In2PbGeTe2 (Cm)

In2PbGeTe2 was modelled from InGeTe (R-3m) by replacing 50% of the Ge by Pb in an ordered pattern.

We optimised the atoms and lattice with plane-wave rVV10 in our DFT code, keeping the symmetry. For comparison we relaxed it with r2SCAN+rVV10 (our DFT code), LDA (VASP) and vdW-DF3-opt2 (Quantum ESPRESSO).

Computing times, on virtual CPUs of a shared AMD EPYC server
Method | k-points | One run
rVV10 (our DFT code) | 7×7×2 | 46 s on 1 CPU
LDA (VASP) | 7×7×2 | not given
vdW-DF3-opt2 (Quantum ESPRESSO) | 7×7×2 | not given
r2SCAN+rVV10 (our DFT code) | 7×7×2 | 33 s on 1 CPU
One run is the wall time to compute the 6-atom cell from scratch, at fixed geometry with those k-points, plus any analysis of its bands, orbitals and charges, which differs between methods.

The relaxed crystal lies within 0.1 Å of the higher symmetry R3m. In a test of crystals so near a higher symmetry, about one in twenty had stopped over 1 meV per atom short of its minimum. vdW-DF3-opt2 is a nonlocal van der Waals functional of the third generation, whose exchange and kernel were fitted together to molecular dimers. The geometry comes from the rVV10 functional, which tends to make lattice constants too large, by up to about 3%.

The crystal is monoclinic (Cm). Its primitive cell in JSON:
{"lattice_angstrom": [[-2.2458, 3.8978, 0.0032], [-4.4985, 0.0041, 0.0032], [2.2343, -1.2926, 12.4264]], "species": ["Ge", "Pb", "In", "In", "Te", "Te"], "fractional": [[0.1813, 0.1813, 0.5444], [0.8234, 0.8234, 0.4697], [0.253, 0.253, 0.7599], [0.7448, 0.7448, 0.2333], [0.3756, 0.3756, 0.1246], [0.622, 0.622, 0.868]]}

At 0 K, rVV10 finds no imaginary vibration at the zone centre.

Formation energy (eV/atom): rVV10 gives −0.100, r2SCAN+rVV10 gives −0.204, LDA gives −0.082, vdW-DF3-opt2 gives −0.091
Volume per atom (Å³): rVV10 gives 36.30, r2SCAN+rVV10 gives 34.44, LDA gives 33.14, vdW-DF3-opt2 gives 34.89
Bulk modulus (GPa): rVV10 gives 27, r2SCAN+rVV10 gives 28
Shear modulus (GPa): rVV10 gives 12, r2SCAN+rVV10 gives 15
Highest TO phonon at Γ (cm⁻¹): rVV10 gives 203, r2SCAN+rVV10 gives 228

It has no band gap in rVV10.